Orthorhombic LuMn2B6 from first principles

LuMn2B6 was modelled from YMn2B6 (Immm) by replacing Y by Lu.

VASP relaxed the cell in r2SCAN, with PBE PAW potentials (B, Mn_pv, Lu), a 520 eV cutoff, Gaussian smearing of 0.1 eV. A copy was also relaxed with PBEsol (VASP) and the machine-learned potential SevenNet-l3i5.

Computing times, on virtual CPUs of a shared Intel Xeon server
Method | k-points | One run
r2SCAN (VASP) | 11×11×11 | not given
PBEsol (VASP) | 11×11×11 | not given
LAK (VASP) | 11×11×11 | not given
TM (VASP) | 11×11×11 | not given
SevenNet-l3i5 | n/a | 1.1 s on 1 CPU
PBEsol+DMFT (w2dynamics) | 12×12×12 | 9 min on 8 CPUs
One run is the wall time to compute the 9-atom cell from scratch, at fixed geometry with those k-points, plus any analysis of its bands, orbitals and charges, which differs between methods. DMFT's k-points and times are for primitive cells, which can have fewer atoms, and one run covers its bands and all the iterations of its loop.

r2SCAN tends to overstate a metal's moments. The formation energy's elemental references include antiferromagnetic fcc Mn. Optical values are for the mean permittivity over polarisations, from direct transitions, broadened by 0.1 eV or more, and lack excitons, local fields and phonons. They have a k-mesh of their own (16×16×16), which can leave them a few per cent off. Free electrons have Gaussian fillings of 0.2 eV here, and an assumed damping of 0.1 eV. In tests on known metals, the reflectance of orange or red light was typically 5 points off, but up to 30 in coloured ones such as copper and gold. In tests on known crystals, the index and extinction at 193 nm were typically 0.1 off, and at times 0.6. The spins were started parallel, and another order may lie lower.

The crystal is orthorhombic (Immm). Its primitive cell in fractional coordinates:
a, b, c = 5.409, 5.409, 5.409 Å; α, β, γ = 147°, 108.27°, 81.25°
B 0.6434 0.5 0.1434
B 0.3566 0.5 0.8566
B 0.542 0.3044 0.2376
B 0.458 0.6956 0.7624
B 0.0668 0.3044 0.7624
B 0.9332 0.6956 0.2376
Mn 0.3436 0.8436 0.5
Mn 0.6564 0.1564 0.5
Lu 0 0 0

Formation energy (eV/atom): r2SCAN gives −0.523, PBEsol gives −0.611, SevenNet-l3i5 gives −0.584
Spin moment per atom (μB): r2SCAN gives 0.35, PBEsol gives 0.12
Volume per atom (Å³): r2SCAN gives 8.88, PBEsol gives 8.59, SevenNet-l3i5 gives 8.98
Reflectance at 589 nm (%): r2SCAN gives 52.8, PBEsol gives 54.0
Refractive index at 589 nm: r2SCAN gives 2.94, PBEsol gives 2.60
Extinction coefficient at 193 nm: r2SCAN gives 1.95, PBEsol gives 2.06

It has no band gap in r2SCAN, and the states at the Fermi level are mainly Mn d. Dynamical mean-field theory (PBEsol+DMFT in w2dynamics; U = 6 eV and J = 0.76 eV on Mn d; no 4f states) describes the paramagnet at 600 K. Such results depend on U and J. The paramagnet is a metal whose quasiparticles are damped, so its mass enhancement is rough. It has a mass enhancement of 1.7 and no large unscreened d moment.

At 0 K, SevenNet-l3i5 finds no imaginary vibration in a supercell of 72 atoms.